Relaxed structures: Sn2O3

In a sheet of Sn2O3, one Sn atom in 12 (6-fold site) was replaced by P, Sb or Bi. All runs used one cell of 30 atoms, in which the atoms and the in-plane lattice relaxed.

A sheet of Sn2O3, relaxed in r2SCAN:
30
Lattice="-4.8363 7.4613 0 -4.8363 -7.4613 0 0 0 18.1122" pbc="T T F"
Sn -6.448 -2.193 6.591
Sn -3.224 -2.193 6.591
Sn -4.836 5.268 6.591
O -8.061 -1.213 7.521
O -4.836 -1.213 7.521
O -1.612 -1.213 7.521
O -4.836 -6.228 8.043
O -6.448 1.233 8.043
O -3.224 1.233 8.043
O -6.448 -3.61 8.142
O -3.224 -3.61 8.142
O -4.836 3.852 8.142
Sn -8.061 0.244 8.949
Sn -4.836 0.244 8.949
Sn -1.612 0.244 8.949
Sn -4.836 -4.452 9.164
Sn -6.448 3.009 9.164
Sn -3.224 3.009 9.164
O -6.448 -0.599 9.97
O -3.224 -0.599 9.97
O -4.836 6.862 9.97
O -8.061 2.02 10.07
O -4.836 2.02 10.07
O -1.612 2.02 10.07
O -4.836 -2.995 10.591
O -6.448 4.466 10.591
O -3.224 4.466 10.591
Sn -6.448 -2.015 11.522
Sn -3.224 -2.015 11.522
Sn -4.836 5.446 11.522

A sheet of Sn2O3, relaxed in PBEsol:
30
Lattice="-4.8398 7.5067 0 -4.8398 -7.5067 0 0 0 18.1122" pbc="T T F"
Sn -6.453 -2.211 6.593
Sn -3.227 -2.211 6.593
Sn -4.84 5.296 6.593
O -8.066 -1.203 7.5
O -4.84 -1.203 7.5
O -1.613 -1.203 7.5
O -4.84 -6.26 8.027
O -6.453 1.247 8.027
O -3.227 1.247 8.027
O -6.453 -3.633 8.149
O -3.227 -3.633 8.149
O -4.84 3.874 8.149
Sn -8.066 0.253 8.943
Sn -4.84 0.253 8.943
Sn -1.613 0.253 8.943
Sn -4.84 -4.487 9.17
Sn -6.453 3.02 9.17
Sn -3.227 3.02 9.17
O -6.453 -0.601 9.963
O -3.227 -0.601 9.963
O -4.84 6.906 9.963
O -8.066 2.026 10.085
O -4.84 2.026 10.085
O -1.613 2.026 10.085
O -4.84 -3.031 10.612
O -6.453 4.476 10.612
O -3.227 4.476 10.612
Sn -6.453 -2.023 11.519
Sn -3.227 -2.023 11.519
Sn -4.84 5.484 11.519

A sheet of Sn2O3, relaxed in r2SCAN+D3(BJ)-ATM:
30
Lattice="-4.8288 7.4305 0 -4.8288 -7.4305 0 0 0 18.1122" pbc="T T F"
Sn -6.438 -2.191 6.585
Sn -3.219 -2.191 6.585
Sn -4.829 5.239 6.585
O -8.048 -1.209 7.513
O -4.829 -1.209 7.513
O -1.61 -1.209 7.513
O -4.829 -6.2 8.039
O -6.438 1.231 8.039
O -3.219 1.231 8.039
O -6.438 -3.59 8.148
O -3.219 -3.59 8.148
O -4.829 3.84 8.148
Sn -8.048 0.241 8.944
Sn -4.829 0.241 8.944
Sn -1.61 0.241 8.944
Sn -4.829 -4.432 9.168
Sn -6.438 2.999 9.168
Sn -3.219 2.999 9.168
O -6.438 -0.601 9.965
O -3.219 -0.601 9.965
O -4.829 6.83 9.965
O -8.048 2.009 10.073
O -4.829 2.009 10.073
O -1.61 2.009 10.073
O -4.829 -2.982 10.6
O -6.438 4.449 10.6
O -3.219 4.449 10.6
Sn -6.438 -2 11.527
Sn -3.219 -2 11.527
Sn -4.829 5.43 11.527

P substituting for Sn (6-fold site) in a sheet of Sn2O3, 1 in 12, spin-polarized, relaxed in r2SCAN:
30
Lattice="-4.6921 7.3338 0 -4.6921 -7.3338 0 0 0 18.1122" pbc="T T F"
Sn -3.128 -2.32 6.486
Sn -6.302 -2.16 6.58
Sn -4.646 5.174 6.58
O -4.675 -1.183 7.465
O -1.581 -1.183 7.465
O -7.82 -0.932 7.761
O -3.128 1.226 8.014
O -4.43 -6.194 8.073
O -6.24 -3.571 8.145
O -6.518 1.14 8.073
O -4.708 3.763 8.145
O -3.128 -3.536 8.199
Sn -4.742 0.193 8.893
Sn -1.514 0.193 8.893
P -7.82 0.299 8.878
Sn -4.67 -4.393 9.218
Sn -6.278 2.941 9.218
Sn -3.128 2.942 9.19
O -6.525 -0.481 9.84
O -4.423 6.853 9.84
O -3.128 -0.588 9.979
O -7.82 1.726 10.028
O -4.731 1.897 10.066
O -1.525 1.897 10.066
O -4.709 -2.936 10.638
O -6.239 4.398 10.638
O -3.128 4.306 10.691
Sn -6.303 -1.814 11.506
Sn -4.646 5.52 11.506
Sn -3.128 -1.887 11.607

P substituting for Sn (6-fold site) in a sheet of Sn2O3, 1 in 12, spin-polarized, relaxed in PBEsol:
30
Lattice="-4.7192 7.3617 0 -4.7192 -7.3617 0 0 0 18.1122" pbc="T T F"
Sn -3.146 -2.315 6.507
Sn -6.356 -2.143 6.604
Sn -4.655 5.219 6.604
O -4.699 -1.161 7.408
O -1.594 -1.161 7.408
O -7.865 -0.926 7.71
O -3.146 1.235 8.004
O -4.448 -6.216 8.059
O -6.563 1.145 8.059
O -6.272 -3.573 8.157
O -3.146 -3.535 8.221
O -4.739 3.788 8.157
Sn -4.769 0.195 8.889
Sn -1.524 0.195 8.889
P -7.865 0.309 8.876
Sn -4.697 -4.417 9.23
Sn -6.314 2.945 9.23
Sn -3.146 2.949 9.198
O -6.579 -0.495 9.81
O -4.433 6.866 9.81
O -3.146 -0.608 9.959
O -7.865 1.714 10.034
O -4.759 1.898 10.081
O -1.533 1.898 10.081
O -4.735 -2.974 10.681
O -3.146 4.298 10.732
O -6.276 4.387 10.681
Sn -6.337 -1.825 11.498
Sn -4.675 5.536 11.498
Sn -3.146 -1.896 11.609

P substituting for Sn (6-fold site) in a sheet of Sn2O3, 1 in 12, spin-polarized, relaxed in r2SCAN+D3(BJ)-ATM:
30
Lattice="-4.6842 7.2945 0 -4.6842 -7.2945 0 0 0 18.1122" pbc="T T F"
Sn -3.123 -2.325 6.48
Sn -6.292 -2.161 6.573
Sn -4.638 5.134 6.573
O -4.666 -1.174 7.444
O -1.58 -1.174 7.444
O -7.807 -0.93 7.746
O -3.123 1.228 8.009
O -4.422 -6.155 8.069
O -6.508 1.14 8.069
O -6.229 -3.544 8.159
O -3.123 -3.505 8.215
O -4.701 3.751 8.159
Sn -4.734 0.189 8.881
Sn -1.512 0.189 8.881
P -7.807 0.294 8.871
Sn -4.663 -4.366 9.229
Sn -6.267 2.928 9.229
Sn -3.123 2.93 9.203
O -6.514 -0.49 9.825
O -4.415 6.805 9.825
O -3.123 -0.594 9.964
O -7.807 1.71 10.031
O -4.723 1.879 10.073
O -1.523 1.879 10.073
O -4.702 -2.919 10.655
O -3.123 4.282 10.712
O -6.228 4.376 10.655
Sn -6.291 -1.79 11.511
Sn -4.638 5.505 11.511
Sn -3.123 -1.862 11.612

Sb substituting for Sn (6-fold site) in a sheet of Sn2O3, 1 in 12, spin-polarized, relaxed in r2SCAN:
30
Lattice="-4.865 7.4669 0 -4.865 -7.4669 0 0 0 18.1122" pbc="T T F"
Sn -6.467 -2.184 6.549
Sn -4.884 5.283 6.549
Sn -3.243 -2.164 6.595
O -8.108 -1.208 7.452
O -4.87 -1.2 7.525
O -1.617 -1.2 7.525
O -3.243 1.229 8.039
O -4.833 -6.266 8.081
O -6.477 -3.616 8.091
O -3.243 -3.617 8.123
O -6.519 1.201 8.081
O -4.875 3.851 8.091
Sb -8.108 0.208 9.015
Sn -4.846 0.244 8.972
Sn -1.641 0.244 8.972
Sn -4.869 -4.443 9.143
Sn -6.483 3.024 9.143
Sn -3.243 3.035 9.119
O -3.243 -0.606 9.971
O -4.855 2.055 10.037
O -1.632 2.055 10.037
O -6.36 -0.579 10.095
O -8.108 2.032 10.057
O -4.992 6.887 10.095
O -3.243 4.52 10.518
O -4.853 -3.021 10.592
O -6.499 4.446 10.592
Sn -3.243 -2.027 11.516
Sn -6.477 -2.078 11.554
Sn -4.875 5.389 11.554

Sb substituting for Sn (6-fold site) in a sheet of Sn2O3, 1 in 12, spin-polarized, relaxed in PBEsol:
30
Lattice="-4.8594 7.5215 0 -4.8594 -7.5215 0 0 0 18.1122" pbc="T T F"
Sn -6.458 -2.227 6.555
Sn -3.24 -2.194 6.602
Sn -4.881 5.295 6.555
O -8.099 -1.209 7.428
O -4.866 -1.193 7.501
O -1.613 -1.193 7.501
O -4.842 -6.286 8.049
O -6.497 1.236 8.049
O -3.24 1.247 8.026
O -6.475 -3.642 8.117
O -3.24 -3.64 8.144
O -4.864 3.879 8.117
Sb -8.099 0.225 8.973
Sn -4.845 0.254 8.956
Sn -1.634 0.254 8.956
Sn -3.24 3.041 9.144
Sn -4.865 -4.481 9.16
Sn -6.474 3.041 9.16
O -3.24 -0.609 9.959
O -6.402 -0.582 10.052
O -8.099 2.031 10.07
O -4.853 2.051 10.063
O -1.626 2.051 10.063
O -4.936 6.94 10.052
O -4.853 -3.055 10.623
O -6.485 4.467 10.623
O -3.24 4.519 10.565
Sn -3.24 -2.029 11.518
Sn -6.474 -2.066 11.551
Sn -4.865 5.456 11.551

Sb substituting for Sn (6-fold site) in a sheet of Sn2O3, 1 in 12, spin-polarized, relaxed in r2SCAN+D3(BJ)-ATM:
30
Lattice="-4.8573 7.4355 0 -4.8573 -7.4355 0 0 0 18.1122" pbc="T T F"
Sn -6.457 -2.183 6.543
Sn -4.876 5.252 6.543
Sn -3.238 -2.163 6.589
O -8.095 -1.204 7.444
O -4.863 -1.196 7.515
O -1.614 -1.196 7.515
O -3.238 1.228 8.034
O -4.826 -6.236 8.076
O -6.466 -3.595 8.099
O -3.238 -3.596 8.131
O -6.508 1.2 8.076
O -4.867 3.841 8.099
Sb -8.095 0.203 9.01
Sn -4.838 0.241 8.965
Sn -1.638 0.241 8.965
Sn -4.861 -4.422 9.15
Sn -6.473 3.014 9.15
Sn -3.238 3.025 9.124
O -3.238 -0.609 9.962
O -4.846 2.043 10.041
O -1.63 2.043 10.041
O -6.351 -0.582 10.087
O -8.095 2.02 10.062
O -4.983 6.854 10.087
O -3.238 4.503 10.527
O -4.845 -3.008 10.603
O -6.489 4.427 10.603
Sn -3.238 -2.009 11.521
Sn -6.467 -2.063 11.561
Sn -4.867 5.373 11.561

Bi substituting for Sn (6-fold site) in a sheet of Sn2O3, 1 in 12, spin-polarized, relaxed in r2SCAN:
30
Lattice="-4.8998 7.5119 0 -4.8998 -7.5119 0 0 0 18.1122" pbc="T T F"
Sn -6.383 -2.378 6.496
Sn -5.05 5.134 6.496
Sn -3.267 -2.127 6.786
O -8.166 -1.487 6.911
O -4.931 -1.168 7.524
O -1.602 -1.168 7.524
O -5.02 -6.221 8.059
O -6.514 -3.612 8.139
O -3.267 -3.641 8.148
O -6.413 1.291 8.059
O -3.267 1.283 8.079
O -4.919 3.9 8.139
Bi -8.166 0.066 8.916
Sn -4.867 0.303 9.013
Sn -1.666 0.303 9.013
Sn -4.907 -4.51 9.199
Sn -6.525 3.002 9.199
Sn -3.267 3.092 9.167
O -3.267 -0.637 9.913
O -8.166 2.029 10.032
O -4.85 2.12 10.11
O -1.683 2.12 10.11
O -6.282 -0.539 10.202
O -5.151 6.973 10.202
O -3.267 4.685 10.449
O -4.871 -3.049 10.6
O -6.561 4.463 10.6
Sn -3.267 -2.027 11.489
Sn -6.497 -2.075 11.556
Sn -4.936 5.437 11.556

Bi substituting for Sn (6-fold site) in a sheet of Sn2O3, 1 in 12, spin-polarized, relaxed in PBEsol:
30
Lattice="-4.9029 7.5544 0 -4.9029 -7.5544 0 0 0 18.1122" pbc="T T F"
Sn -6.406 -2.365 6.516
Sn -5.034 5.19 6.516
Sn -3.269 -2.163 6.742
O -8.171 -1.426 6.999
O -4.931 -1.167 7.505
O -1.607 -1.167 7.505
O -5.013 -6.255 8.038
O -6.427 1.3 8.038
O -3.269 1.29 8.054
O -3.269 -3.657 8.164
O -6.52 -3.633 8.153
O -4.92 3.922 8.153
Bi -8.171 0.086 8.91
Sn -4.871 0.303 8.989
Sn -1.666 0.303 8.989
Sn -4.908 -4.539 9.196
Sn -6.532 3.016 9.196
Sn -3.269 3.091 9.17
O -3.269 -0.64 9.905
O -8.171 2.044 10.052
O -4.858 2.112 10.114
O -1.679 2.112 10.114
O -6.303 -0.548 10.178
O -5.137 7.007 10.178
O -3.269 4.679 10.478
O -4.881 -3.089 10.63
O -6.56 4.466 10.63
Sn -6.502 -2.081 11.546
Sn -3.269 -2.037 11.479
Sn -4.938 5.474 11.546

Bi substituting for Sn (6-fold site) in a sheet of Sn2O3, 1 in 12, spin-polarized, relaxed in r2SCAN+D3(BJ)-ATM:
30
Lattice="-4.8907 7.4732 0 -4.8907 -7.4732 0 0 0 18.1122" pbc="T T F"
Sn -6.371 -2.379 6.491
Sn -5.041 5.094 6.491
Sn -3.26 -2.126 6.775
O -8.151 -1.481 6.894
O -4.923 -1.161 7.508
O -1.598 -1.161 7.508
O -5.009 -6.184 8.053
O -6.403 1.289 8.053
O -3.26 1.283 8.071
O -6.502 -3.582 8.153
O -3.26 -3.616 8.161
O -4.91 3.891 8.153
Bi -8.151 0.056 8.907
Sn -4.858 0.299 9.001
Sn -1.663 0.299 9.001
Sn -4.897 -4.485 9.209
Sn -6.515 2.988 9.209
Sn -3.26 3.08 9.174
O -3.26 -0.644 9.896
O -8.151 2.008 10.038
O -4.84 2.104 10.114
O -1.681 2.104 10.114
O -6.272 -0.538 10.193
O -5.14 6.935 10.193
O -3.26 4.665 10.462
O -4.862 -3.035 10.618
O -6.55 4.438 10.618
Sn -3.26 -2.002 11.495
Sn -6.485 -2.054 11.566
Sn -4.927 5.419 11.566
